Relaxed structures: CoSi

In CoSi, one Co atom in 16 was replaced by Ti, Mo or Bi. All runs used one cell of 32 atoms, in which the atoms and the lattice relaxed.

Ti substituting for Co in CoSi (P213), 1 in 16, spin-polarized, relaxed in r2SCAN (our DFT code):
{"group": "R3", "cell": {"a": 12.465, "c": 7.74}, "sites": [["Co", "9b", 0.0003, 0.4986, 0.8939], ["Co", "9b", 0.0486, 0.7007, 0.7], ["Co", "9b", 0.0507, 0.204, 0.7034], ["Co", "9b", 0.1348, 0.0151, 0.3709], ["Co", "9b", 0.1589, 0.4546, 0.6996], ["Si", "3a", 0, 0, 0.5834], ["Si", "9b", 0.0037, 0.5029, 0.594], ["Si", "9b", 0.0207, 0.3845, 0.1341], ["Si", "9b", 0.0213, 0.8814, 0.1505], ["Si", "9b", 0.0308, 0.8122, 0.4688], ["Si", "9b", 0.1824, 0.7245, 0.4589], ["Ti", "3a", 0, 0, 0.8941]]}

Ti substituting for Co in CoSi (P213), 1 in 16, spin-polarized, relaxed in PBEsol (our DFT code) (doubtful):
{"group": "R3", "cell": {"a": 12.465, "c": 7.73}, "sites": [["Co", "9b", 0.001, 0.4989, 0.8941], ["Co", "9b", 0.0488, 0.7004, 0.7002], ["Co", "9b", 0.0504, 0.2036, 0.7048], ["Co", "9b", 0.1349, 0.0151, 0.371], ["Co", "9b", 0.1587, 0.4542, 0.6983], ["Si", "3a", 0, 0, 0.5833], ["Si", "9b", 0.0035, 0.5028, 0.5937], ["Si", "9b", 0.0209, 0.3844, 0.1349], ["Si", "9b", 0.0216, 0.8838, 0.1492], ["Si", "9b", 0.0304, 0.8119, 0.4694], ["Si", "9b", 0.1819, 0.7244, 0.4594], ["Ti", "3a", 0, 0, 0.8917]]}

Ti substituting for Co in CoSi (P213), 1 in 16, spin-polarized, relaxed in OFR2 (VASP) (doubtful):
{"group": "R3", "cell": {"a": 12.451, "c": 7.725}, "sites": [["Co", "9b", 0.0006, 0.4986, 0.8942], ["Co", "9b", 0.0488, 0.7002, 0.7002], ["Co", "9b", 0.0507, 0.2037, 0.7042], ["Co", "9b", 0.135, 0.0153, 0.3705], ["Co", "9b", 0.1584, 0.4543, 0.6986], ["Si", "3a", 0, 0, 0.5828], ["Si", "9b", 0.0034, 0.5027, 0.5937], ["Si", "9b", 0.0208, 0.3844, 0.1345], ["Si", "9b", 0.0214, 0.8826, 0.1499], ["Si", "9b", 0.0307, 0.8121, 0.4695], ["Si", "9b", 0.182, 0.7246, 0.4596], ["Ti", "3a", 0, 0, 0.8923]]}

Mo substituting for Co in CoSi (P213), 1 in 16, relaxed in r2SCAN (our DFT code):
{"group": "R3", "cell": {"a": 12.508, "c": 7.682}, "sites": [["Co", "9b", 0.0003, 0.5013, 0.8946], ["Co", "9b", 0.0477, 0.7024, 0.7025], ["Co", "9b", 0.0507, 0.2092, 0.704], ["Co", "9b", 0.1331, 0.0142, 0.3678], ["Co", "9b", 0.1529, 0.4482, 0.7017], ["Mo", "3a", 0, 0, 0.8871], ["Si", "3a", 0, 0, 0.5803], ["Si", "9b", 0.0017, 0.5022, 0.5953], ["Si", "9b", 0.0218, 0.8828, 0.1415], ["Si", "9b", 0.0233, 0.3863, 0.1335], ["Si", "9b", 0.0313, 0.8127, 0.4694], ["Si", "9b", 0.1844, 0.7246, 0.467]]}

Mo substituting for Co in CoSi (P213), 1 in 16, relaxed in PBEsol (our DFT code):
{"group": "R3", "cell": {"a": 12.511, "c": 7.68}, "sites": [["Co", "9b", 0.0003, 0.5012, 0.8946], ["Co", "9b", 0.0476, 0.7021, 0.7025], ["Co", "9b", 0.0505, 0.2086, 0.7039], ["Co", "9b", 0.1332, 0.0142, 0.368], ["Co", "9b", 0.1531, 0.4483, 0.7019], ["Mo", "3a", 0, 0, 0.8877], ["Si", "3a", 0, 0, 0.5806], ["Si", "9b", 0.0018, 0.5021, 0.5949], ["Si", "9b", 0.0221, 0.8832, 0.1413], ["Si", "9b", 0.0233, 0.3861, 0.134], ["Si", "9b", 0.0312, 0.8126, 0.4696], ["Si", "9b", 0.1846, 0.7244, 0.4667]]}

Mo substituting for Co in CoSi (P213), 1 in 16, relaxed in OFR2 (VASP):
{"group": "R3", "cell": {"a": 12.497, "c": 7.675}, "sites": [["Co", "9b", 0.0002, 0.5012, 0.8949], ["Co", "9b", 0.0478, 0.7022, 0.7025], ["Co", "9b", 0.0508, 0.209, 0.704], ["Co", "9b", 0.1333, 0.0144, 0.3676], ["Co", "9b", 0.1529, 0.4482, 0.7017], ["Mo", "3a", 0, 0, 0.8872], ["Si", "3a", 0, 0, 0.5801], ["Si", "9b", 0.0017, 0.5022, 0.5952], ["Si", "9b", 0.022, 0.8829, 0.1415], ["Si", "9b", 0.0234, 0.3863, 0.1336], ["Si", "9b", 0.0313, 0.8127, 0.4696], ["Si", "9b", 0.1846, 0.7248, 0.467]]}

Mo substituting for Co in CoSi (P213), 1 in 16, relaxed in HSE06 (VASP):
{"group": "R3", "cell": {"a": 12.463, "c": 7.633}, "sites": [["Co", "9b", 0.0002, 0.5014, 0.893], ["Co", "9b", 0.0474, 0.7028, 0.7022], ["Co", "9b", 0.0501, 0.2107, 0.7069], ["Co", "9b", 0.1325, 0.0129, 0.3685], ["Co", "9b", 0.1532, 0.448, 0.7009], ["Mo", "3a", 0, 0, 0.8865], ["Si", "3a", 0, 0, 0.5799], ["Si", "9b", 0.0012, 0.5028, 0.5945], ["Si", "9b", 0.0221, 0.8828, 0.1414], ["Si", "9b", 0.0245, 0.387, 0.1334], ["Si", "9b", 0.0309, 0.812, 0.4699], ["Si", "9b", 0.1847, 0.7248, 0.4673]]}

Bi substituting for Co in CoSi (P213), 1 in 16, relaxed in r2SCAN (our DFT code):
{"group": "R3", "cell": {"a": 12.647, "c": 7.787}, "sites": [["Bi", "3a", 0, 0, 0.9098], ["Co", "9b", 0.0477, 0.6952, 0.6941], ["Co", "9b", 0.0502, 0.1969, 0.6981], ["Co", "9b", 0.1371, 0.0143, 0.3644], ["Co", "9b", 0.1552, 0.4492, 0.7005], ["Co", "9b", 0.1617, 0.3351, 0.2254], ["Si", "3a", 0, 0, 0.5667], ["Si", "9b", 0.0078, 0.5017, 0.5903], ["Si", "9b", 0.0164, 0.8631, 0.1696], ["Si", "9b", 0.0174, 0.3823, 0.1327], ["Si", "9b", 0.0263, 0.8136, 0.4768], ["Si", "9b", 0.1743, 0.7313, 0.4559]]}

Bi substituting for Co in CoSi (P213), 1 in 16, relaxed in PBEsol (our DFT code):
{"group": "R3", "cell": {"a": 12.652, "c": 7.783}, "sites": [["Bi", "3a", 0, 0, 0.9078], ["Co", "9b", 0.0481, 0.6958, 0.6955], ["Co", "9b", 0.0501, 0.1973, 0.6976], ["Co", "9b", 0.1374, 0.0144, 0.3643], ["Co", "9b", 0.1552, 0.4494, 0.7011], ["Co", "9b", 0.1618, 0.335, 0.2254], ["Si", "3a", 0, 0, 0.5659], ["Si", "9b", 0.0081, 0.5022, 0.5902], ["Si", "9b", 0.0172, 0.865, 0.1681], ["Si", "9b", 0.0177, 0.3823, 0.133], ["Si", "9b", 0.0261, 0.8131, 0.4767], ["Si", "9b", 0.1745, 0.7315, 0.4569]]}

Bi substituting for Co in CoSi (P213), 1 in 16, relaxed in OFR2 (VASP):
{"group": "R3", "cell": {"a": 12.64, "c": 7.778}, "sites": [["Bi", "3a", 0, 0, 0.9085], ["Co", "9b", 0.0481, 0.6955, 0.695], ["Co", "9b", 0.0504, 0.1971, 0.6977], ["Co", "9b", 0.1376, 0.0144, 0.3644], ["Co", "9b", 0.1551, 0.4493, 0.7009], ["Co", "9b", 0.1615, 0.3351, 0.2253], ["Si", "3a", 0, 0, 0.566], ["Si", "9b", 0.0078, 0.5019, 0.59], ["Si", "9b", 0.0169, 0.8642, 0.1691], ["Si", "9b", 0.0174, 0.3823, 0.133], ["Si", "9b", 0.026, 0.8132, 0.4768], ["Si", "9b", 0.1745, 0.7316, 0.4566]]}

Bi substituting for Co in CoSi (P213), 1 in 16, relaxed in HSE06 (VASP):
{"group": "R3", "cell": {"a": 12.578, "c": 7.738}, "sites": [["Bi", "3a", 0, 0, 0.9048], ["Co", "9b", 0.0478, 0.6946, 0.6948], ["Co", "9b", 0.0508, 0.1955, 0.6994], ["Co", "9b", 0.1373, 0.014, 0.3632], ["Co", "9b", 0.1553, 0.4489, 0.7002], ["Co", "9b", 0.1602, 0.3346, 0.2265], ["Si", "3a", 0, 0, 0.563], ["Si", "9b", 0.0077, 0.5016, 0.5898], ["Si", "9b", 0.0173, 0.3823, 0.1334], ["Si", "9b", 0.0178, 0.865, 0.1684], ["Si", "9b", 0.0243, 0.8128, 0.478], ["Si", "9b", 0.1734, 0.7315, 0.457]]}
